Relaxed structures: LuNi4P2

Films of LuNi4P2 with (001) faces were cut to different thicknesses. Each has the bulk's composition, and bare surfaces. Indices refer to the conventional cell of the ordered crystal (P42/mnm). The in-plane lattice was held at the bulk's, and all atoms relaxed.

LuNi4P2 (P42/mnm), relaxed in PBEsol:
{"group": "P4_2/mnm", "cell": {"a": 6.941, "c": 3.545}, "sites": [["Lu", "2b", 0, 0, 0.5], ["Ni", "8i", 0.0842, 0.3357, 0], ["P", "4g", 0.2203, 0.7797, 0]]}

The (001) surface of LuNi4P2 (P42/mnm), 3.5 Å film, relaxed in PBEsol:
14
Lattice="6.9407 0 0 0 6.9407 0 0 0 14.7725" pbc="T T F"
P 2.001 2.001 6.376
P 4.94 4.94 6.376
Lu 0 0 6.565
Ni 4.003 1.257 6.696
Ni 5.684 2.938 6.696
Ni 1.257 4.003 6.696
Ni 2.938 5.684 6.696
Ni 2.213 0.532 8.077
Ni 0.532 2.213 8.077
Ni 6.408 4.727 8.077
Ni 4.727 6.408 8.077
Lu 3.47 3.47 8.207
P 5.471 1.47 8.397
P 1.47 5.471 8.397

The (001) surface of LuNi4P2 (P42/mnm), 5.3 Å film, relaxed in PBEsol:
21
Lattice="6.9407 0 0 0 6.9407 0 0 0 16.5449" pbc="T T F"
P 1.927 1.927 6.426
P 5.014 5.014 6.426
Lu 0 0 6.477
Ni 4 1.146 6.671
Ni 5.795 2.941 6.671
Ni 1.146 4 6.671
Ni 2.941 5.795 6.671
Ni 2.266 0.577 8.272
P 5.446 1.494 8.272
Ni 0.577 2.266 8.272
Lu 3.47 3.47 8.272
Ni 6.364 4.674 8.272
P 1.494 5.446 8.272
Ni 4.674 6.364 8.272
Ni 4 1.146 9.874
Ni 5.795 2.941 9.874
Ni 1.146 4 9.874
Ni 2.941 5.795 9.874
Lu 0 0 10.068
P 1.927 1.927 10.119
P 5.014 5.014 10.119

The (001) surface of LuNi4P2 (P42/mnm), 7.1 Å film, relaxed in PBEsol:
28
Lattice="6.9407 0 0 0 6.9407 0 0 0 18.3174" pbc="T T F"
P 1.912 1.912 6.442
P 5.028 5.028 6.442
Lu 0 0 6.487
Ni 4.011 1.149 6.654
Ni 5.792 2.929 6.654
Ni 1.149 4.011 6.654
Ni 2.929 5.792 6.654
Lu 3.47 3.47 8.163
Ni 2.296 0.581 8.312
P 5.44 1.501 8.263
Ni 0.581 2.296 8.312
Ni 6.359 4.645 8.312
P 1.501 5.44 8.263
Ni 4.645 6.359 8.312
Ni 4.052 1.175 10.005
Ni 5.766 2.889 10.005
Ni 1.175 4.052 10.005
Ni 2.889 5.766 10.005
P 1.969 1.969 10.055
P 4.971 4.971 10.055
Lu 0 0 10.154
Ni 2.322 0.541 11.663
Ni 0.541 2.322 11.663
Ni 6.4 4.619 11.663
Ni 4.619 6.4 11.663
Lu 3.47 3.47 11.83
P 5.383 1.558 11.876
P 1.558 5.383 11.876

The (001) surface of LuNi4P2 (P42/mnm), 8.9 Å film, relaxed in PBEsol:
35
Lattice="6.9407 0 0 0 6.9407 0 0 0 20.0899" pbc="T T F"
Lu 0 0 6.489
P 1.92 1.92 6.452
P 5.02 5.02 6.452
Ni 4.013 1.153 6.654
Ni 5.788 2.928 6.654
Ni 1.153 4.013 6.654
Ni 2.928 5.788 6.654
Lu 3.47 3.47 8.203
Ni 2.3 0.58 8.3
P 5.432 1.509 8.268
Ni 0.58 2.3 8.3
Ni 6.361 4.641 8.3
P 1.509 5.432 8.268
Ni 4.641 6.361 8.3
Lu 0 0 10.045
Ni 4.057 1.141 10.045
P 1.947 1.947 10.045
Ni 5.799 2.884 10.045
Ni 1.141 4.057 10.045
P 4.993 4.993 10.045
Ni 2.884 5.799 10.045
Ni 2.3 0.58 11.79
P 5.432 1.509 11.822
Ni 0.58 2.3 11.79
Ni 6.361 4.641 11.79
P 1.509 5.432 11.822
Ni 4.641 6.361 11.79
Lu 3.47 3.47 11.887
Ni 4.013 1.153 13.436
Ni 5.788 2.928 13.436
Ni 1.153 4.013 13.436
Ni 2.928 5.788 13.436
Lu 0 0 13.6
P 1.92 1.92 13.638
P 5.02 5.02 13.638
